Computed properties of Zr3Si3N8 (Imm2)

Zr3Si3N8 was built from Ge3Si3N8 (Imm2; itself made from Ge3N4 by substitution) by replacing Ge by Zr.

How was it computed?
PBE: plane-wave DFT, gave the structure
HSE06: hybrid DFT, at the PBE geometry
PET-OMat-S+D3(BJ): machine-learned potential, relaxed for itself

Computing times, on virtual CPUs of a shared Intel Xeon (Granite Rapids) server
Method | k-points | One run
PBE | 7×7×7 | 2.4 min on 1 CPU
HSE06 | 4×4×4 | 4.4 min on 2 CPUs
PET-OMat-S+D3(BJ) | n/a | under 1 s on 1 CPU
One run is the wall time to compute the 14-atom cell from scratch, at fixed geometry with those k-points, plus any analysis of its bands, orbitals and charges, which differs between methods.

The cell's proportions changed by 31% as it relaxed.

Where are the atoms?
The crystal is orthorhombic (Imm2). Its primitive cell in POSCAR format:
Zr3Si3N8
1.0
-3.1895 3.4766 -3.7628
3.1895 -3.4766 -3.7628
-3.1895 -3.4766 3.7628
N Si Zr
8 3 3
Direct
0.1028 0.8773 0.7745
0.1218 0.4109 0.7108
0.7001 0.4109 0.2892
0.6616 0.9499 0.2883
0.088 0.823 0.265
0.1028 0.3282 0.2255
0.6616 0.3732 0.7117
0.5579 0.823 0.735
0.8907 0.5653 0.6746
0.8907 0.2162 0.3254
0.215 0.715 0.5
0.8419 0.0903 0.7517
0.3386 0.0903 0.2483
0.5765 0.5765 0

What is known of its stability?
At 0 K, PET-OMat-S+D3(BJ) finds no imaginary vibration at the zone centre.

What does the calculation predict?
Band gap (eV): PBE gives 0.98, HSE06 gives 2.05
Formation energy (eV/atom): PBE gives −0.961, PET-OMat-S+D3(BJ) gives −1.166
Volume per atom (Å³): PBE gives 11.92, PET-OMat-S+D3(BJ) gives 11.53
Bulk modulus (GPa): PET-OMat-S+D3(BJ) gives 156
Harmonic-mean electron mass (m_e): PBE gives 0.518
Harmonic-mean hole mass (m_e): PBE gives 0.65

In PBE the gap is indirect; the valence edge is mainly N p; the conduction edge is mainly Zr d.